Relaxed structures: RuSi2

The crystal structure of RuSi2 was changed from fluorite to MoSi2 type or AlB2 type. The composition was held, and the atoms and the lattice relaxed within each structure's symmetry.

RuSi2 (I4/mmm), unstable to distortion according to a learned potential, relaxed in PBE (Quantum ESPRESSO):
{"group": "I4/mmm", "cell": {"a": 3.243, "c": 7.569}, "sites": [["Ru", "2a", 0, 0, 0], ["Si", "4e", 0, 0, 0.3356]]}

RuSi2 (P6/mmm), unstable to distortion according to a learned potential, relaxed in PBE (Quantum ESPRESSO):
{"group": "P6/mmm", "cell": {"a": 4.132, "c": 2.736}, "sites": [["Ru", "1a", 0, 0, 0], ["Si", "2d", "1/3", "2/3", 0.5]]}
